Relaxed structures: InAlAsSb

A uniaxial stress strained InAlAsSb along [11-20]. Positive strain is tensile. Indices refer to the conventional cell of the ordered crystal (P3m1). The atoms and the rest of the lattice relaxed, so that the only stress is the imposed one.

InAlAsSb (P3m1), -0.5% uniaxial strain along [11-20], relaxed in PBEsol (VASP):
{"group": "Cm", "cell": {"a": 7.453, "b": 4.273, "c": 7.142, "beta": 90.0}, "sites": [["Al", "2a", 0.0004, 0, 0.4836], ["As", "2a", 0.1676, 0.5, 0.3893], ["In", "2a", 0.1665, 0.5, 0.02], ["Sb", "2a", 0.4988, 0.5, 0.857]]}

InAlAsSb (P3m1), +0.5% uniaxial strain along [11-20], relaxed in PBEsol (VASP):
{"group": "Cm", "cell": {"a": 7.425, "b": 4.316, "c": 7.13, "beta": 90.01}, "sites": [["Al", "2a", 0.0005, 0, 0.4833], ["As", "2a", 0.3343, 0, 0.3896], ["In", "2a", 0.3332, 0, 0.0195], ["Sb", "2a", 0.4988, 0.5, 0.8574]]}

InAlAsSb (P3m1), +1% uniaxial strain along [11-20], relaxed in PBEsol (VASP):
{"group": "Cm", "cell": {"a": 7.409, "b": 4.338, "c": 7.125, "beta": 90.0}, "sites": [["Al", "2a", 0.0005, 0, 0.5168], ["As", "2a", 0.3349, 0, 0.6103], ["In", "2a", 0.3334, 0, 0.9807], ["Sb", "2a", 0.4978, 0.5, 0.1423]]}

InAlAsSb (P3m1), +1% uniaxial strain along [11-20], other dimensions held, relaxed in PBEsol (VASP):
{"group": "Cm", "cell": {"a": 7.439, "b": 4.338, "c": 7.134, "beta": 90.0}, "sites": [["Al", "2a", 0.0005, 0, 0.5167], ["As", "2a", 0.3345, 0, 0.6104], ["In", "2a", 0.3333, 0, 0.9809], ["Sb", "2a", 0.4984, 0.5, 0.1421]]}
